Hexagonal Cu3GeTe2 from first principles

This crystal was derived from Ni3GeTe2 (P63/mmc) by replacing Ni by Cu.

How was it computed?
The geometry is from r2SCAN+rVV10 (VASP, 500 eV cutoff) under symmetry constraints. Single-point runs followed with the hybrid HSE06 (VASP).

Computing times, on virtual CPUs of a shared Intel Xeon server
Method | k-points | One run
r2SCAN+rVV10 (VASP) | 10×10×2 | 5.7 min on 16 CPUs
r2SCAN (VASP) | 10×10×2 | 14 min on 4 CPUs
HSE06 (VASP) | 10×10×2 | 75 min on 16 CPUs
One run is the wall time to compute the 12-atom cell from scratch, at fixed geometry with those k-points, plus any analysis of its bands, orbitals and charges, which differs between methods. HSE06 (VASP) takes its exact exchange from every second k-point along each axis.

A machine-learned potential finds that this structure, once disturbed, distorts and gains at least 33 meV per atom. HSE06 tends to make a metal's bands too wide and its moments too large, so a GGA is often nearer to measurement. The density of states is a broadened average over interpolated bands, and can be 20% or more from the value at the Fermi level itself.

Where are the atoms?
Hexagonal, P63/mmc (No. 194), with a = 4.140 Å, c = 15.993 Å
Cu 2c (1/3, 2/3, 1/4), 4e (0, 0, 0.1645)
Ge 2d (2/3, 1/3, 1/4)
Te 4f (1/3, 2/3, 0.0872)

What does the calculation predict?
Property | Method and value
Formation energy (eV/atom) | r2SCAN+rVV10 gives 0.033
Volume per atom (Å³) | r2SCAN+rVV10 gives 19.79
Density of states within 0.4 eV of E_F (states/eV per atom) | r2SCAN+rVV10 gives 0.31, HSE06 gives 0.25

It has no band gap in r2SCAN+rVV10, and the states at the Fermi level are mainly Te p and Cu d. It has none in HSE06 either.

What is known of its stability?
In r2SCAN+rVV10 it is unstable against its elements.